Relaxed structures: SrSbSe2F

Biaxial strain was applied to SrSbSe2F in the (001) plane. Positive strain is tensile. Indices refer to the conventional cell of the ordered crystal (P4/nmm). The atoms and the rest of the lattice relaxed, so that the only stress is the imposed one.

SrSbSe2F (P4/nmm), relaxed in PBE+D3(BJ) (VASP):
{"group": "P4/nmm", "origin": 2, "cell": {"a": 4.076, "c": 14.266}, "sites": [["F", "2b", 0.25, 0.75, 0.5], ["Sb", "2c", 0.25, 0.25, 0.8732], ["Se", "2c", 0.25, 0.25, 0.1057], ["Se", "2c", 0.25, 0.25, 0.6946], ["Sr", "2c", 0.25, 0.25, 0.3985]]}

SrSbSe2F (P4/nmm), relaxed in revPBE+D3(BJ) (CP2K):
{"group": "P4/nmm", "origin": 2, "cell": {"a": 4.091, "c": 14.125}, "sites": [["F", "2b", 0.25, 0.75, 0.5], ["Sb", "2c", 0.25, 0.25, 0.8766], ["Se", "2c", 0.25, 0.25, 0.1054], ["Se", "2c", 0.25, 0.25, 0.6958], ["Sr", "2c", 0.25, 0.25, 0.3959]]}

SrSbSe2F (P4/nmm), -2.4% biaxial strain in the (001) plane, relaxed in PBE+D3(BJ) (VASP):
{"group": "P4/nmm", "origin": 2, "cell": {"a": 3.979, "c": 14.566}, "sites": [["F", "2b", 0.25, 0.75, 0.5], ["Sb", "2c", 0.25, 0.25, 0.8724], ["Se", "2c", 0.25, 0.25, 0.1019], ["Se", "2c", 0.25, 0.25, 0.6973], ["Sr", "2c", 0.25, 0.25, 0.3984]]}

SrSbSe2F (P4/nmm), -2.4% biaxial strain in the (001) plane, relaxed in r2SCAN+D3(BJ) (GPAW):
{"group": "P4/nmm", "origin": 2, "cell": {"a": 3.979, "c": 14.639}, "sites": [["F", "2b", 0.25, 0.75, 0.5], ["Sb", "2c", 0.25, 0.25, 0.8678], ["Se", "2c", 0.25, 0.25, 0.1059], ["Se", "2c", 0.25, 0.25, 0.6953], ["Sr", "2c", 0.25, 0.25, 0.4002]]}

SrSbSe2F (P4/nmm), -2.4% biaxial strain in the (001) plane, relaxed in revPBE+D3(BJ) (CP2K):
{"group": "P4/nmm", "origin": 2, "cell": {"a": 3.993, "c": 14.422}, "sites": [["F", "2b", 0.25, 0.75, 0.5], ["Sb", "2c", 0.25, 0.25, 0.8752], ["Se", "2c", 0.25, 0.25, 0.1008], ["Se", "2c", 0.25, 0.25, 0.6982], ["Sr", "2c", 0.25, 0.25, 0.3961]]}

SrSbSe2F (P4/nmm), -1.2% biaxial strain in the (001) plane, relaxed in PBE+D3(BJ) (VASP):
{"group": "P4/nmm", "origin": 2, "cell": {"a": 4.027, "c": 14.416}, "sites": [["F", "2b", 0.25, 0.75, 0.5], ["Sb", "2c", 0.25, 0.25, 0.8728], ["Se", "2c", 0.25, 0.25, 0.1037], ["Se", "2c", 0.25, 0.25, 0.696], ["Sr", "2c", 0.25, 0.25, 0.3985]]}

SrSbSe2F (P4/nmm), -1.2% biaxial strain in the (001) plane, relaxed in r2SCAN+D3(BJ) (GPAW):
{"group": "P4/nmm", "origin": 2, "cell": {"a": 4.028, "c": 14.476}, "sites": [["F", "2b", 0.25, 0.75, 0.5], ["Sb", "2c", 0.25, 0.25, 0.8682], ["Se", "2c", 0.25, 0.25, 0.1074], ["Se", "2c", 0.25, 0.25, 0.6938], ["Sr", "2c", 0.25, 0.25, 0.4002]]}

SrSbSe2F (P4/nmm), -1.2% biaxial strain in the (001) plane, relaxed in revPBE+D3(BJ) (CP2K):
{"group": "P4/nmm", "origin": 2, "cell": {"a": 4.042, "c": 14.275}, "sites": [["F", "2b", 0.25, 0.75, 0.5], ["Sb", "2c", 0.25, 0.25, 0.8759], ["Se", "2c", 0.25, 0.25, 0.1029], ["Se", "2c", 0.25, 0.25, 0.697], ["Sr", "2c", 0.25, 0.25, 0.396]]}

SrSbSe2F (P4/nmm), +1.2% biaxial strain in the (001) plane, relaxed in PBE+D3(BJ) (VASP):
{"group": "P4/nmm", "origin": 2, "cell": {"a": 4.125, "c": 14.112}, "sites": [["F", "2b", 0.25, 0.75, 0.5], ["Sb", "2c", 0.25, 0.25, 0.8737], ["Se", "2c", 0.25, 0.25, 0.108], ["Se", "2c", 0.25, 0.25, 0.6933], ["Sr", "2c", 0.25, 0.25, 0.3985]]}

SrSbSe2F (P4/nmm), +1.2% biaxial strain in the (001) plane, relaxed in r2SCAN+D3(BJ) (GPAW):
{"group": "P4/nmm", "origin": 2, "cell": {"a": 4.126, "c": 14.159}, "sites": [["F", "2b", 0.25, 0.75, 0.5], ["Sb", "2c", 0.25, 0.25, 0.8686], ["Se", "2c", 0.25, 0.25, 0.1114], ["Se", "2c", 0.25, 0.25, 0.6907], ["Sr", "2c", 0.25, 0.25, 0.4004]]}

SrSbSe2F (P4/nmm), +1.2% biaxial strain in the (001) plane, relaxed in revPBE+D3(BJ) (CP2K):
{"group": "P4/nmm", "origin": 2, "cell": {"a": 4.14, "c": 13.97}, "sites": [["F", "2b", 0.25, 0.75, 0.5], ["Sb", "2c", 0.25, 0.25, 0.8774], ["Se", "2c", 0.25, 0.25, 0.1082], ["Se", "2c", 0.25, 0.25, 0.6947], ["Sr", "2c", 0.25, 0.25, 0.3957]]}

SrSbSe2F (P4/nmm), +2.4% biaxial strain in the (001) plane, relaxed in PBE+D3(BJ) (VASP):
{"group": "P4/nmm", "origin": 2, "cell": {"a": 4.174, "c": 13.951}, "sites": [["F", "2b", 0.25, 0.75, 0.5], ["Sb", "2c", 0.25, 0.25, 0.8743], ["Se", "2c", 0.25, 0.25, 0.1108], ["Se", "2c", 0.25, 0.25, 0.692], ["Sr", "2c", 0.25, 0.25, 0.3985]]}

SrSbSe2F (P4/nmm), +2.4% biaxial strain in the (001) plane, relaxed in r2SCAN+D3(BJ) (GPAW):
{"group": "P4/nmm", "origin": 2, "cell": {"a": 4.175, "c": 14.029}, "sites": [["F", "2b", 0.25, 0.75, 0.5], ["Sb", "2c", 0.25, 0.25, 0.8686], ["Se", "2c", 0.25, 0.25, 0.1138], ["Se", "2c", 0.25, 0.25, 0.6893], ["Sr", "2c", 0.25, 0.25, 0.4006]]}

SrSbSe2F (P4/nmm), +2.4% biaxial strain in the (001) plane, relaxed in revPBE+D3(BJ) (CP2K):
{"group": "P4/nmm", "origin": 2, "cell": {"a": 4.189, "c": 13.812}, "sites": [["F", "2b", 0.25, 0.75, 0.5], ["Sb", "2c", 0.25, 0.25, 0.8782], ["Se", "2c", 0.25, 0.25, 0.1116], ["Se", "2c", 0.25, 0.25, 0.6937], ["Sr", "2c", 0.25, 0.25, 0.3956]]}

SrSbSe2F (P4/nmm), +2.4% biaxial strain in the (001) plane, other dimensions held, relaxed in PBE+D3(BJ) (VASP):
{"group": "P4/nmm", "origin": 2, "cell": {"a": 4.174, "c": 14.266}, "sites": [["F", "2b", 0.25, 0.75, 0.5], ["Sb", "2c", 0.25, 0.25, 0.8717], ["Se", "2c", 0.25, 0.25, 0.1081], ["Se", "2c", 0.25, 0.25, 0.6926], ["Sr", "2c", 0.25, 0.25, 0.3997]]}

SrSbSe2F (P4/nmm), +2.4% biaxial strain in the (001) plane, other dimensions held, relaxed in r2SCAN+D3(BJ) (GPAW):
{"group": "P4/nmm", "origin": 2, "cell": {"a": 4.175, "c": 14.293}, "sites": [["F", "2b", 0.25, 0.75, 0.5], ["Sb", "2c", 0.25, 0.25, 0.8657], ["Se", "2c", 0.25, 0.25, 0.1132], ["Se", "2c", 0.25, 0.25, 0.6892], ["Sr", "2c", 0.25, 0.25, 0.4016]]}

SrSbSe2F (P4/nmm), +2.4% biaxial strain in the (001) plane, other dimensions held, relaxed in revPBE+D3(BJ) (CP2K):
{"group": "P4/nmm", "origin": 2, "cell": {"a": 4.189, "c": 14.127}, "sites": [["F", "2b", 0.25, 0.75, 0.5], ["Sb", "2c", 0.25, 0.25, 0.8758], ["Se", "2c", 0.25, 0.25, 0.1077], ["Se", "2c", 0.25, 0.25, 0.6944], ["Sr", "2c", 0.25, 0.25, 0.3967]]}
